Relaxed structures: NiAl

In NiAl, a fraction x of the Ni atoms was replaced by Pt. Every composition used one cell of 8 atoms with 4 of these sites, and the atoms and the lattice relaxed.

Ni3PtAl4 (Im-3m), relaxed in PBEsol (VASP):
{"group": "Im-3m", "cell": {"a": 5.847}, "sites": [["Al", "8c", 0.25, 0.25, 0.25], ["Ni", "6b", 0, 0, 0.5], ["Pt", "2a", 0, 0, 0]]}

NiPtAl2 (P4/mmm), relaxed in PBEsol (VASP):
{"group": "P4/mmm", "cell": {"a": 4.058, "c": 3.195}, "sites": [["Al", "2e", 0, 0.5, 0.5], ["Ni", "1c", 0.5, 0.5, 0], ["Pt", "1a", 0, 0, 0]]}

NiPt3Al4 (Im-3m), relaxed in PBEsol (VASP):
{"group": "Im-3m", "cell": {"a": 6.041}, "sites": [["Al", "8c", 0.25, 0.25, 0.25], ["Ni", "2a", 0, 0, 0], ["Pt", "6b", 0, 0, 0.5]]}

NiPt3Al4 (Im-3m), relaxed in LDA (GPAW):
{"group": "Im-3m", "cell": {"a": 5.999}, "sites": [["Al", "8c", 0.25, 0.25, 0.25], ["Ni", "2a", 0, 0, 0], ["Pt", "6b", 0, 0, 0.5]]}

PtAl (Pm-3m), relaxed in PBEsol (VASP):
{"group": "Pm-3m", "cell": {"a": 3.061}, "sites": [["Al", "1b", 0.5, 0.5, 0.5], ["Pt", "1a", 0, 0, 0]]}
